Relaxed structures: W3MoSe5Te3

One point defect at a time was put into W3MoSe5Te3: Te vacancy (site 1 of 3); Te-on-W antisite (site 2 of 3). The perfect cell has 36 atoms. Its lattice was held, and the atoms relaxed.

W3MoSe5Te3 (P3m1), relaxed in optB88-vdW (CP2K):
{"group": "P3m1", "cell": {"a": 3.448, "c": 27.45}, "sites": [["Mo", "1b", "1/3", "2/3", 0.6182], ["Se", "1b", "1/3", "2/3", 0.3197], ["Se", "1b", "1/3", "2/3", 0.44], ["Se", "1b", "1/3", "2/3", 0.8126], ["Se", "1b", "1/3", "2/3", 0.933], ["Se", "1c", "2/3", "1/3", 0.5584], ["Te", "1c", "2/3", "1/3", 0.0576], ["Te", "1c", "2/3", "1/3", 0.1946], ["Te", "1c", "2/3", "1/3", 0.6873], ["W", "1b", "1/3", "2/3", 0.1261], ["W", "1c", "2/3", "1/3", 0.3798], ["W", "1c", "2/3", "1/3", 0.8728]]}

A neutral Te vacancy (site 1 of 3) in W3MoSe5Te3 (P3m1), 36-atom cell, relaxed in rev-vdW-DF2 (VASP):
{"group": "P31m", "cell": {"a": 5.865, "c": 26.953}, "sites": [["Mo", "3c", 0, 0.6667, 0.6179], ["Se", "1a", 0, 0, 0.5573], ["Se", "2b", "1/3", "2/3", 0.5573], ["Se", "3c", 0, 0.6656, 0.9339], ["Se", "3c", 0, 0.6664, 0.4405], ["Se", "3c", 0, 0.667, 0.8108], ["Se", "3c", 0, 0.6674, 0.3175], ["Te", "1a", 0, 0, 0.0502], ["Te", "1a", 0, 0, 0.6879], ["Te", "2b", "1/3", "2/3", 0.0626], ["Te", "2b", "1/3", "2/3", 0.1959], ["Te", "2b", "1/3", "2/3", 0.6879], ["W", "1a", 0, 0, 0.3791], ["W", "1a", 0, 0, 0.8725], ["W", "2b", "1/3", "2/3", 0.3789], ["W", "2b", "1/3", "2/3", 0.8722], ["W", "3c", 0, 0.7063, 0.1279]]}

A neutral Te vacancy (site 1 of 3) in W3MoSe5Te3 (P3m1), 36-atom cell, relaxed in optB88-vdW (CP2K):
{"group": "P31m", "cell": {"a": 5.972, "c": 27.45}, "sites": [["Mo", "3c", 0, 0.6667, 0.6177], ["Se", "1a", 0, 0, 0.5579], ["Se", "2b", "1/3", "2/3", 0.5579], ["Se", "3c", 0, 0.6656, 0.9328], ["Se", "3c", 0, 0.6664, 0.4391], ["Se", "3c", 0, 0.667, 0.8124], ["Se", "3c", 0, 0.6674, 0.3188], ["Te", "1a", 0, 0, 0.0503], ["Te", "1a", 0, 0, 0.6868], ["Te", "2b", "1/3", "2/3", 0.0642], ["Te", "2b", "1/3", "2/3", 0.1945], ["Te", "2b", "1/3", "2/3", 0.6868], ["W", "1a", 0, 0, 0.3791], ["W", "1a", 0, 0, 0.8728], ["W", "2b", "1/3", "2/3", 0.3789], ["W", "2b", "1/3", "2/3", 0.8725], ["W", "3c", 0, 0.7118, 0.1278]]}

A neutral Te-on-W antisite (site 2 of 3) in W3MoSe5Te3 (P3m1), 36-atom cell, relaxed in rev-vdW-DF2 (VASP):
36
Lattice="0 5.8653 0 -5.0795 -2.9327 0 0 0 26.9527" pbc="T T T"
Te -3.219 3.811 0.951
Te -1.925 0.871 1.521
Te -0.026 4.16 1.521
Te -4.688 -1.206 3.416
W -3.274 2.308 3.407
W -1.945 4.61 3.407
Te -1.928 0.867 5.295
Te -0.024 4.164 5.295
Te -3.215 3.809 5.867
Se -0.024 1.966 8.741
Se -1.697 -0.962 8.76
Se -3.404 1.946 8.76
W -3.404 -1.947 10.397
W -1.704 0.988 10.411
W -0.017 3.911 10.411
Se -1.712 -0.973 12.06
Se -3.403 1.965 12.06
Se -0.011 1.959 12.063
Se -3.404 -1.948 15.052
Se -1.711 0.985 15.051
Se -0.017 3.917 15.051
Mo -1.71 -0.97 16.68
Mo -3.404 1.962 16.68
Mo -0.018 1.963 16.68
Te -3.404 -1.948 18.559
Te -1.711 0.985 18.56
Te -0.017 3.918 18.56
Se -1.714 -0.971 21.709
Se -3.405 1.966 21.709
Se -0.013 1.96 21.706
W -3.406 -1.946 23.371
W -1.707 0.989 23.357
W -0.019 3.912 23.357
Se -1.699 -0.961 25.011
Se -3.406 1.947 25.011
Se -0.026 1.967 25.028

A neutral Te-on-W antisite (site 2 of 3) in W3MoSe5Te3 (P3m1), 36-atom cell, relaxed in optB88-vdW (CP2K):
36
Lattice="0 5.9717 0 -5.1716 -2.9858 0 0 0 27.4504" pbc="T T T"
Te -3.269 3.875 0.956
Te -1.978 0.884 1.593
Te -0.033 4.252 1.593
Te -4.769 -1.231 3.48
W -3.326 2.378 3.467
W -2.001 4.673 3.467
Te -1.985 0.88 5.345
Te -0.033 4.261 5.345
Te -3.266 3.874 5.982
Se -0.022 2 8.942
Se -1.725 -0.981 8.96
Se -3.464 1.98 8.96
W -3.464 -1.984 10.592
W -1.733 1.004 10.605
W -0.015 3.981 10.605
Se -1.741 -0.991 12.247
Se -3.462 1.999 12.247
Se -0.009 1.993 12.25
Se -1.74 1.002 15.35
Se -0.016 3.988 15.35
Se -3.464 -1.984 15.35
Mo -1.74 -0.988 16.987
Mo -3.464 1.997 16.987
Mo -0.017 1.997 16.987
Te -3.464 -1.984 18.876
Te -1.74 1.002 18.877
Te -0.016 3.988 18.877
Se -1.743 -0.99 22.15
Se -3.464 2 22.15
Se -0.011 1.994 22.148
W -3.466 -1.983 23.805
W -1.736 1.005 23.791
W -0.017 3.982 23.791
Se -1.727 -0.98 25.438
Se -3.466 1.981 25.438
Se -0.024 2.002 25.455
